Relaxed structures: GeS

In GeS, one Ge atom in 16 was replaced by Nb or Ru. All runs used one cell of 32 atoms, in which the atoms and the lattice relaxed.

Nb substituting for Ge in GeS (Pnma), 1 in 16, spin-polarized, relaxed in r2SCAN+rVV10:
32
Lattice="-0.0038 7.2052 4.3467 -0.0038 -7.2052 4.3467 10.6037 0 -0.0136" pbc="T T T"
Ge 6.641 -2.723 1.645
Ge 6.624 0.901 1.675
S 1.546 -0.826 2.013
S 1.546 2.628 2.013
S 9.037 -2.734 2.232
S 8.996 0.901 2.218
Ge 3.887 -0.9 2.66
Ge 3.887 2.702 2.66
Ge 4.086 -4.468 2.762
Ge 9.269 -4.556 3.78
Ge 9.308 -0.894 3.814
Ge 9.308 2.696 3.814
S 3.784 -6.305 4.284
S 3.631 -2.647 4.318
S 3.659 0.901 4.264
S 3.631 4.448 4.318
S 6.929 -4.5 4.414
S 6.912 -0.917 4.351
S 6.912 2.719 4.351
S 6.929 6.301 4.414
Nb 1.321 -6.305 4.48
Ge 1.34 0.901 4.942
Ge 1.273 -2.707 4.981
Ge 1.273 4.508 4.981
Ge 6.549 0.901 5.894
Ge 6.637 -2.68 5.991
S 8.906 0.901 6.508
S 9.033 -2.67 6.579
S 1.669 -0.779 6.642
S 1.669 2.58 6.642
Ge 4.082 -0.936 7.109
Ge 9.266 -0.848 8.127

Nb substituting for Ge in GeS (Pnma), 1 in 16, spin-polarized, relaxed in rVV10:
32
Lattice="0.0443 7.4738 4.3068 0.0443 -7.4738 4.3068 10.8249 0 0.1041" pbc="T T T"
Ge 6.863 0.934 1.654
S 9.39 0.934 2.038
S 9.245 -2.809 2.132
S 1.599 -0.884 2.152
S 1.599 2.752 2.152
Ge 4.17 -4.649 2.847
Ge 4.034 -0.921 2.757
Ge 4.034 2.789 2.757
Ge 9.575 -0.946 3.733
Ge 9.575 2.814 3.733
Ge 9.46 -4.687 3.783
S 7.02 -4.666 4.317
S 7.116 -0.924 4.253
S 7.116 2.792 4.253
S 7.02 6.535 4.317
S 3.833 -6.54 4.413
S 3.797 -2.737 4.429
S 3.801 0.934 4.391
S 3.797 4.605 4.429
Nb 1.344 -6.54 4.71
Ge 1.368 -2.785 5.04
Ge 1.406 0.934 5.043
Ge 1.368 4.654 5.04
Ge 6.834 -2.776 5.92
Ge 6.804 0.934 5.862
Ge 6.834 4.644 5.92
S 9.289 -2.796 6.439
S 9.217 0.934 6.461
S 1.715 -0.795 6.785
S 1.715 2.664 6.785
Ge 4.214 -0.957 7.154
Ge 9.505 -0.919 8.09

Ru substituting for Ge in GeS (Pnma), 1 in 16, relaxed in r2SCAN+rVV10:
32
Lattice="-0.0268 7.1277 4.5164 -0.0268 -7.1277 4.5164 10.1703 0 -0.0672" pbc="T T T"
Ru 0.461 0.891 0.887
Ge 6.484 0.891 1.66
S 1.352 -0.875 2.213
S 1.352 2.657 2.213
S 8.821 0.891 2.306
S 8.766 -2.819 2.381
Ge 3.729 -0.894 2.703
Ge 3.729 2.676 2.703
Ge 3.678 -4.605 2.977
Ge 9.185 -4.696 3.832
Ge 9.107 -0.99 3.922
Ge 9.107 2.772 3.922
S 3.569 0.891 4.33
S 3.458 -2.672 4.383
S 6.704 -0.919 4.444
S 6.704 2.701 4.444
S 3.458 4.454 4.383
S 2.766 -6.237 4.485
S 6.884 -4.47 4.644
S 6.884 6.252 4.644
Ge 1.249 0.891 4.973
Ge 1.149 -2.742 5.096
Ge 1.149 4.524 5.096
Ge 6.228 0.891 5.983
Ge 6.4 -2.615 6.147
Ge 6.4 4.397 6.147
S 1.474 -0.896 6.563
S 1.474 2.678 6.563
S 8.601 0.891 6.663
S 8.739 -2.526 6.898
Ge 3.651 -0.741 7.494
Ge 9.159 -0.65 8.348

Ru substituting for Ge in GeS (Pnma), 1 in 16, relaxed in rVV10:
32
Lattice="-0.0383 7.3262 4.5584 -0.0383 -7.3262 4.5584 10.3563 0 -0.0926" pbc="T T T"
Ru 0.496 0.916 0.922
Ge 6.581 0.916 1.617
S 8.913 -2.893 2.342
S 1.37 -0.885 2.259
S 8.972 0.916 2.3
S 1.37 2.716 2.259
Ge 3.809 -0.91 2.731
Ge 3.809 2.742 2.731
Ge 3.768 -4.731 3.037
Ge 9.345 -4.828 3.818
Ge 9.21 -1.029 3.941
Ge 9.21 2.86 3.941
S 6.765 -0.948 4.427
S 3.648 0.916 4.393
S 6.765 2.779 4.427
S 3.557 -2.748 4.457
S 3.557 4.58 4.457
S 2.84 -6.41 4.59
S 6.967 -4.604 4.611
S 6.967 6.436 4.611
Ge 1.275 0.916 5.041
Ge 1.184 -2.816 5.154
Ge 1.184 4.648 5.154
Ge 6.297 0.916 6.001
Ge 6.476 -2.708 6.155
Ge 6.476 4.54 6.155
S 1.502 -0.929 6.661
S 8.747 0.916 6.662
S 1.502 2.761 6.661
S 8.875 -2.602 6.901
Ge 3.73 -0.763 7.596
Ge 9.306 -0.666 8.377
